Crystal record: V2BC (Amm2)

V2BC was built from TiB (Cmcm) by replacing 50% of the B by C in an ordered pattern, then replacing Ti by V.

Structure relaxed by r2SCAN in our DFT code. Also run on that structure: RPA@r2SCAN (VASP). Relaxed separately: the hybrid HSE06 (our DFT code) and PBEsol (our DFT code).

Computing times, on virtual CPUs of a shared AMD EPYC server
Method | k-points | One run
r2SCAN (our DFT code) | 12×11×11 | 40 s on 1 CPU
PBEsol (our DFT code) | 12×11×11 | 30 s on 1 CPU
r2SCAN+SOC (our DFT code) | 12×11×11 | 75 s on 1 CPU
HSE06 (our DFT code) | 10×9×9 | 41 s on 2 CPUs
RPA@r2SCAN (VASP) | n/a | not given
PBEsol+DMFT (w2dynamics) | 16×16×16 | not given
One run is the wall time to compute the 4-atom cell from scratch, at fixed geometry with those k-points, plus any analysis of its bands, orbitals and charges, which differs between methods. The RPA's time for a cell covers about twenty starts of its program, on the primitive cell and several k-meshes, which count as one run. DMFT's k-points and times are for primitive cells, which can have fewer atoms, and one run covers its bands and all the iterations of its loop.

The formation energy's elemental references include diamond-cubic C. The RPA's numerical error is about 5 meV per atom in a crystal with a clear gap and 15 in one without, or at times three times that, so it doesn't resolve smaller differences. The Fermi velocity is from interpolated bands, which at times puts it 10 to 20% too low. HSE06 tends to make a metal's bands too wide and its moments too large, so a GGA is often nearer to measurement. The density of states is a broadened average over interpolated bands, and can be 20% or more from the value at the Fermi level itself.

The crystal is orthorhombic (Amm2). Its primitive cell in fractional coordinates:
a, b, c = 2.868, 4.209, 4.209 Å; α, β, γ = 42.34°, 90°, 90°
C 0.25 0.5615 0.5615
B 0.75 0.4394 0.4394
V 0.25 0.8534 0.8534
V 0.75 0.1457 0.1457

Property | r2SCAN | HSE06 | PBEsol | RPA@r2SCAN
Formation energy (eV/atom) | −0.616 | −0.672 | −0.632 | −0.534
Volume per atom (Å³) | 8.55 | 8.39 | 8.43 | n/a
Bulk modulus (GPa) | n/a | 336 | 319 | n/a
Density of states at E_F (states/eV per atom) | 0.49 | 0.36 | 0.50 | n/a
Shear modulus (GPa) | n/a | 239 | 227 | n/a
Debye temperature from elasticity (K) | n/a | 1008 | 984 | n/a
Highest phonon at Γ (cm⁻¹) | 666 | n/a | 679 | n/a
Mean Fermi velocity (10⁵ m/s) | 4.1 | 5.3 | 4.0 | n/a

It has no band gap in r2SCAN, and the states at the Fermi level are mainly V d. It has none in HSE06 either. Dynamical mean-field theory (PBEsol+DMFT in w2dynamics; U = 4.9 eV and J = 0.64 eV on V d) describes the paramagnet at 600 K. Such results depend on U and J. The paramagnet is a Fermi liquid. It has a mass enhancement of 1.2 and no large unscreened d moment.

At 0 K, r2SCAN finds no imaginary vibration at the zone centre.